Relaxed structures: In3Ga4P4As3

Biaxial strain was applied to In3Ga4P4As3 in the (0001) plane. Positive strain is tensile. Indices refer to the conventional cell of the ordered crystal (R3m). The atoms and the rest of the lattice relaxed, so that the only stress is the imposed one.

In3Ga4P4As3 (R3m), relaxed in PBEsol (VASP):
{"group": "R3m", "cell": {"a": 4.043, "c": 69.606}, "sites": [["As", "3a", 0, 0, 0.1092], ["As", "3a", 0, 0, 0.8223], ["As", "3a", 0, 0, 0.9627], ["Ga", "3a", 0, 0, 0.1442], ["Ga", "3a", 0, 0, 0.2845], ["Ga", "3a", 0, 0, 0.5737], ["Ga", "3a", 0, 0, 0.9979], ["In", "3a", 0, 0, 0.4275], ["In", "3a", 0, 0, 0.7113], ["In", "3a", 0, 0, 0.8601], ["P", "3a", 0, 0, 0.2506], ["P", "3a", 0, 0, 0.3912], ["P", "3a", 0, 0, 0.5399], ["P", "3a", 0, 0, 0.6747]]}

In3Ga4P4As3 (R3m), -1.5% biaxial strain in the (0001) plane, relaxed in PBEsol (VASP):
{"group": "R3m", "cell": {"a": 3.982, "c": 70.165}, "sites": [["As", "3a", 0, 0, 0.1094], ["As", "3a", 0, 0, 0.8225], ["As", "3a", 0, 0, 0.9628], ["Ga", "3a", 0, 0, 0.1441], ["Ga", "3a", 0, 0, 0.2843], ["Ga", "3a", 0, 0, 0.5737], ["Ga", "3a", 0, 0, 0.9977], ["In", "3a", 0, 0, 0.4273], ["In", "3a", 0, 0, 0.711], ["In", "3a", 0, 0, 0.8599], ["P", "3a", 0, 0, 0.2508], ["P", "3a", 0, 0, 0.3914], ["P", "3a", 0, 0, 0.5402], ["P", "3a", 0, 0, 0.6748]]}

In3Ga4P4As3 (R3m), -1.5% biaxial strain in the (0001) plane, relaxed in r2SCAN (VASP):
{"group": "R3m", "cell": {"a": 3.993, "c": 70.341}, "sites": [["As", "3a", 0, 0, 0.0372], ["As", "3a", 0, 0, 0.1775], ["As", "3a", 0, 0, 0.8905], ["Ga", "3a", 0, 0, 0.0024], ["Ga", "3a", 0, 0, 0.4264], ["Ga", "3a", 0, 0, 0.7157], ["Ga", "3a", 0, 0, 0.8559], ["In", "3a", 0, 0, 0.1401], ["In", "3a", 0, 0, 0.2889], ["In", "3a", 0, 0, 0.5725], ["P", "3a", 0, 0, 0.3252], ["P", "3a", 0, 0, 0.4598], ["P", "3a", 0, 0, 0.6085], ["P", "3a", 0, 0, 0.7492]]}

In3Ga4P4As3 (R3m), -3% biaxial strain in the (0001) plane, relaxed in PBEsol (VASP):
{"group": "R3m", "cell": {"a": 3.921, "c": 70.739}, "sites": [["As", "3a", 0, 0, 0.1097], ["As", "3a", 0, 0, 0.8227], ["As", "3a", 0, 0, 0.963], ["Ga", "3a", 0, 0, 0.144], ["Ga", "3a", 0, 0, 0.2842], ["Ga", "3a", 0, 0, 0.5736], ["Ga", "3a", 0, 0, 0.9975], ["In", "3a", 0, 0, 0.4271], ["In", "3a", 0, 0, 0.7107], ["In", "3a", 0, 0, 0.8597], ["P", "3a", 0, 0, 0.2509], ["P", "3a", 0, 0, 0.3916], ["P", "3a", 0, 0, 0.5405], ["P", "3a", 0, 0, 0.6748]]}

In3Ga4P4As3 (R3m), -3% biaxial strain in the (0001) plane, relaxed in r2SCAN (VASP):
{"group": "R3m", "cell": {"a": 3.933, "c": 70.883}, "sites": [["As", "3a", 0, 0, 0.1097], ["As", "3a", 0, 0, 0.8226], ["As", "3a", 0, 0, 0.9629], ["Ga", "3a", 0, 0, 0.1439], ["Ga", "3a", 0, 0, 0.2842], ["Ga", "3a", 0, 0, 0.5736], ["Ga", "3a", 0, 0, 0.9975], ["In", "3a", 0, 0, 0.4272], ["In", "3a", 0, 0, 0.7108], ["In", "3a", 0, 0, 0.8597], ["P", "3a", 0, 0, 0.2509], ["P", "3a", 0, 0, 0.3916], ["P", "3a", 0, 0, 0.5404], ["P", "3a", 0, 0, 0.6748]]}

In3Ga4P4As3 (R3m), -4.5% biaxial strain in the (0001) plane, relaxed in HSE06 (VASP):
{"group": "R3m", "cell": {"a": 3.888, "c": 71.299}, "sites": [["As", "3a", 0, 0, 0.1098], ["As", "3a", 0, 0, 0.8228], ["As", "3a", 0, 0, 0.9631], ["Ga", "3a", 0, 0, 0.1438], ["Ga", "3a", 0, 0, 0.2841], ["Ga", "3a", 0, 0, 0.5735], ["Ga", "3a", 0, 0, 0.9974], ["In", "3a", 0, 0, 0.4271], ["In", "3a", 0, 0, 0.7107], ["In", "3a", 0, 0, 0.8595], ["P", "3a", 0, 0, 0.251], ["P", "3a", 0, 0, 0.3917], ["P", "3a", 0, 0, 0.5405], ["P", "3a", 0, 0, 0.675]]}

In3Ga4P4As3 (R3m), -4.5% biaxial strain in the (0001) plane, relaxed in PBEsol (VASP):
{"group": "R3m", "cell": {"a": 3.861, "c": 71.354}, "sites": [["As", "3a", 0, 0, 0.1099], ["As", "3a", 0, 0, 0.8229], ["As", "3a", 0, 0, 0.9631], ["Ga", "3a", 0, 0, 0.1438], ["Ga", "3a", 0, 0, 0.284], ["Ga", "3a", 0, 0, 0.5735], ["Ga", "3a", 0, 0, 0.9973], ["In", "3a", 0, 0, 0.4268], ["In", "3a", 0, 0, 0.7104], ["In", "3a", 0, 0, 0.8596], ["P", "3a", 0, 0, 0.2511], ["P", "3a", 0, 0, 0.3917], ["P", "3a", 0, 0, 0.5408], ["P", "3a", 0, 0, 0.6749]]}

In3Ga4P4As3 (R3m), -4.5% biaxial strain in the (0001) plane, relaxed in r2SCAN (VASP):
{"group": "R3m", "cell": {"a": 3.872, "c": 71.423}, "sites": [["As", "3a", 0, 0, 0.1099], ["As", "3a", 0, 0, 0.8228], ["As", "3a", 0, 0, 0.9631], ["Ga", "3a", 0, 0, 0.1438], ["Ga", "3a", 0, 0, 0.284], ["Ga", "3a", 0, 0, 0.5735], ["Ga", "3a", 0, 0, 0.9973], ["In", "3a", 0, 0, 0.427], ["In", "3a", 0, 0, 0.7105], ["In", "3a", 0, 0, 0.8595], ["P", "3a", 0, 0, 0.2511], ["P", "3a", 0, 0, 0.3918], ["P", "3a", 0, 0, 0.5407], ["P", "3a", 0, 0, 0.6749]]}

In3Ga4P4As3 (R3m), -4.5% biaxial strain in the (0001) plane, other dimensions held, relaxed in HSE06 (VASP):
{"group": "R3m", "cell": {"a": 3.888, "c": 70.073}, "sites": [["As", "3a", 0, 0, 0.1097], ["As", "3a", 0, 0, 0.8227], ["As", "3a", 0, 0, 0.963], ["Ga", "3a", 0, 0, 0.144], ["Ga", "3a", 0, 0, 0.2842], ["Ga", "3a", 0, 0, 0.5736], ["Ga", "3a", 0, 0, 0.9975], ["In", "3a", 0, 0, 0.4271], ["In", "3a", 0, 0, 0.7107], ["In", "3a", 0, 0, 0.8596], ["P", "3a", 0, 0, 0.2509], ["P", "3a", 0, 0, 0.3916], ["P", "3a", 0, 0, 0.5404], ["P", "3a", 0, 0, 0.6749]]}

In3Ga4P4As3 (R3m), -4.5% biaxial strain in the (0001) plane, other dimensions held, relaxed in PBEsol (VASP):
{"group": "R3m", "cell": {"a": 3.861, "c": 69.606}, "sites": [["As", "3a", 0, 0, 0.1098], ["As", "3a", 0, 0, 0.8228], ["As", "3a", 0, 0, 0.963], ["Ga", "3a", 0, 0, 0.144], ["Ga", "3a", 0, 0, 0.2842], ["Ga", "3a", 0, 0, 0.5737], ["Ga", "3a", 0, 0, 0.9975], ["In", "3a", 0, 0, 0.427], ["In", "3a", 0, 0, 0.7105], ["In", "3a", 0, 0, 0.8597], ["P", "3a", 0, 0, 0.2509], ["P", "3a", 0, 0, 0.3915], ["P", "3a", 0, 0, 0.5406], ["P", "3a", 0, 0, 0.6747]]}

In3Ga4P4As3 (R3m), -4.5% biaxial strain in the (0001) plane, other dimensions held, relaxed in r2SCAN (VASP):
{"group": "R3m", "cell": {"a": 3.872, "c": 69.817}, "sites": [["As", "3a", 0, 0, 0.1099], ["As", "3a", 0, 0, 0.8227], ["As", "3a", 0, 0, 0.9629], ["Ga", "3a", 0, 0, 0.144], ["Ga", "3a", 0, 0, 0.2842], ["Ga", "3a", 0, 0, 0.5737], ["Ga", "3a", 0, 0, 0.9974], ["In", "3a", 0, 0, 0.4271], ["In", "3a", 0, 0, 0.7106], ["In", "3a", 0, 0, 0.8596], ["P", "3a", 0, 0, 0.251], ["P", "3a", 0, 0, 0.3916], ["P", "3a", 0, 0, 0.5406], ["P", "3a", 0, 0, 0.6747]]}
